Relaxed structures: ErAuSn

Films of ErAuSn with (110) faces were cut to different thicknesses. Each has the bulk's composition, and bare surfaces. The in-plane lattice was held at the bulk's, and all atoms relaxed.

ErAuSn (F-43m), spin-polarized, relaxed in PBEsol (our DFT code):
{"group": "F-43m", "cell": {"a": 6.661}, "sites": [["Au", "4c", 0.25, 0.25, 0.25], ["Er", "4a", 0, 0, 0], ["Sn", "4b", 0, 0, 0.5]]}

ErAuSn (F-43m), spin-polarized, relaxed in PBEsol+U (VASP):
{"group": "F-43m", "cell": {"a": 6.599}, "sites": [["Au", "4c", 0.25, 0.25, 0.25], ["Er", "4a", 0, 0, 0], ["Sn", "4b", 0, 0, 0.5]]}

ErAuSn (F-43m), spin-polarized, relaxed in r2SCAN (our DFT code):
{"group": "F-43m", "cell": {"a": 6.673}, "sites": [["Au", "4c", 0.25, 0.25, 0.25], ["Er", "4a", 0, 0, 0], ["Sn", "4b", 0, 0, 0.5]]}

The (110) surface of ErAuSn (F-43m), 4.7 Å film, spin-polarized, relaxed in PBEsol (our DFT code):
6
Lattice="6.661 0 0 0 4.71 0 0 0 15.355" pbc="T T F"
Er 3.294 2.355 6.424
Sn 6.622 2.355 6.543
Au 5.07 0 6.614
Au 1.74 2.355 8.741
Sn 3.292 0 8.812
Er 6.625 0 8.931

The (110) surface of ErAuSn (F-43m), 4.7 Å film, spin-polarized, relaxed in r2SCAN (our DFT code):
6
Lattice="6.6729 0 0 0 4.7184 0 0 0 15.355" pbc="T T F"
Sn 0.003 2.359 6.439
Au 5.05 0 6.548
Er 3.288 2.359 6.547
Er 6.624 0 8.808
Au 1.714 2.359 8.807
Sn 3.339 0 8.916
